Relaxed structures: Mg2PtAg

In Mg2PtAg, every Pt atom was replaced by Li, Ni or Pd. Each began in the structure of Mg2PtAg, and the atoms and the lattice relaxed within its symmetry.

Mg2PtAg (Fm-3m), relaxed in BEEF-vdW (VASP):
{"group": "Fm-3m", "cell": {"a": 6.531}, "sites": [["Ag", "4b", 0, 0, 0.5], ["Mg", "8c", 0.25, 0.25, 0.25], ["Pt", "4a", 0, 0, 0]]}

Mg2PtAg (Fm-3m), relaxed in BLYP (Quantum ESPRESSO):
{"group": "Fm-3m", "cell": {"a": 6.563}, "sites": [["Ag", "4b", 0, 0, 0.5], ["Mg", "8c", 0.25, 0.25, 0.25], ["Pt", "4a", 0, 0, 0]]}

Mg2PtAg (Fm-3m), relaxed in r2SCAN+rVV10 (our DFT code):
{"group": "Fm-3m", "cell": {"a": 6.398}, "sites": [["Ag", "4b", 0, 0, 0.5], ["Mg", "8c", 0.25, 0.25, 0.25], ["Pt", "4a", 0, 0, 0]]}

Mg2LiAg (Fm-3m), relaxed in r2SCAN (our DFT code):
{"group": "Fm-3m", "cell": {"a": 6.642}, "sites": [["Ag", "4b", 0, 0, 0.5], ["Li", "4a", 0, 0, 0], ["Mg", "8c", 0.25, 0.25, 0.25]]}

Mg2LiAg (Fm-3m), relaxed in PBEsol (our DFT code):
{"group": "Fm-3m", "cell": {"a": 6.605}, "sites": [["Ag", "4b", 0, 0, 0.5], ["Li", "4a", 0, 0, 0], ["Mg", "8c", 0.25, 0.25, 0.25]]}

Mg2LiAg (Fm-3m), relaxed in BEEF-vdW (VASP):
{"group": "Fm-3m", "cell": {"a": 6.716}, "sites": [["Ag", "4b", 0, 0, 0.5], ["Li", "4a", 0, 0, 0], ["Mg", "8c", 0.25, 0.25, 0.25]]}

Mg2LiAg (Fm-3m), relaxed in BLYP (Quantum ESPRESSO):
{"group": "Fm-3m", "cell": {"a": 6.722}, "sites": [["Ag", "4b", 0, 0, 0.5], ["Li", "4a", 0, 0, 0], ["Mg", "8c", 0.25, 0.25, 0.25]]}

Mg2LiAg (Fm-3m), relaxed in r2SCAN+rVV10 (our DFT code):
{"group": "Fm-3m", "cell": {"a": 6.621}, "sites": [["Ag", "4b", 0, 0, 0.5], ["Li", "4a", 0, 0, 0], ["Mg", "8c", 0.25, 0.25, 0.25]]}

Mg2NiAg (Fm-3m), relaxed in BEEF-vdW (VASP):
{"group": "Fm-3m", "cell": {"a": 6.441}, "sites": [["Ag", "4b", 0, 0, 0.5], ["Mg", "8c", 0.25, 0.25, 0.25], ["Ni", "4a", 0, 0, 0]]}

Mg2NiAg (Fm-3m), relaxed in BLYP (Quantum ESPRESSO):
{"group": "Fm-3m", "cell": {"a": 6.46}, "sites": [["Ag", "4b", 0, 0, 0.5], ["Mg", "8c", 0.25, 0.25, 0.25], ["Ni", "4a", 0, 0, 0]]}

Mg2PdAg (Fm-3m), relaxed in BEEF-vdW (VASP):
{"group": "Fm-3m", "cell": {"a": 6.569}, "sites": [["Ag", "4b", 0, 0, 0.5], ["Mg", "8c", 0.25, 0.25, 0.25], ["Pd", "4a", 0, 0, 0]]}

Mg2PdAg (Fm-3m), relaxed in BLYP (Quantum ESPRESSO):
{"group": "Fm-3m", "cell": {"a": 6.589}, "sites": [["Ag", "4b", 0, 0, 0.5], ["Mg", "8c", 0.25, 0.25, 0.25], ["Pd", "4a", 0, 0, 0]]}

Mg2PdAg (Fm-3m), relaxed in r2SCAN+rVV10 (our DFT code):
{"group": "Fm-3m", "cell": {"a": 6.427}, "sites": [["Ag", "4b", 0, 0, 0.5], ["Mg", "8c", 0.25, 0.25, 0.25], ["Pd", "4a", 0, 0, 0]]}

Mg2LiAg (Fm-3m), held on the lattice of Mg2PtAg, relaxed in r2SCAN (our DFT code):
{"group": "Fm-3m", "cell": {"a": 6.425}, "sites": [["Ag", "4b", 0, 0, 0.5], ["Li", "4a", 0, 0, 0], ["Mg", "8c", 0.25, 0.25, 0.25]]}

Mg2LiAg (Fm-3m), held on the lattice of Mg2PtAg, relaxed in PBEsol (our DFT code):
{"group": "Fm-3m", "cell": {"a": 6.399}, "sites": [["Ag", "4b", 0, 0, 0.5], ["Li", "4a", 0, 0, 0], ["Mg", "8c", 0.25, 0.25, 0.25]]}

Mg2LiAg (Fm-3m), held on the lattice of Mg2PtAg, relaxed in BEEF-vdW (VASP):
{"group": "Fm-3m", "cell": {"a": 6.531}, "sites": [["Ag", "4b", 0, 0, 0.5], ["Li", "4a", 0, 0, 0], ["Mg", "8c", 0.25, 0.25, 0.25]]}

Mg2LiAg (Fm-3m), held on the lattice of Mg2PtAg, relaxed in BLYP (Quantum ESPRESSO):
{"group": "Fm-3m", "cell": {"a": 6.563}, "sites": [["Ag", "4b", 0, 0, 0.5], ["Li", "4a", 0, 0, 0], ["Mg", "8c", 0.25, 0.25, 0.25]]}

Mg2LiAg (Fm-3m), held on the lattice of Mg2PtAg, relaxed in r2SCAN+rVV10 (our DFT code):
{"group": "Fm-3m", "cell": {"a": 6.398}, "sites": [["Ag", "4b", 0, 0, 0.5], ["Li", "4a", 0, 0, 0], ["Mg", "8c", 0.25, 0.25, 0.25]]}
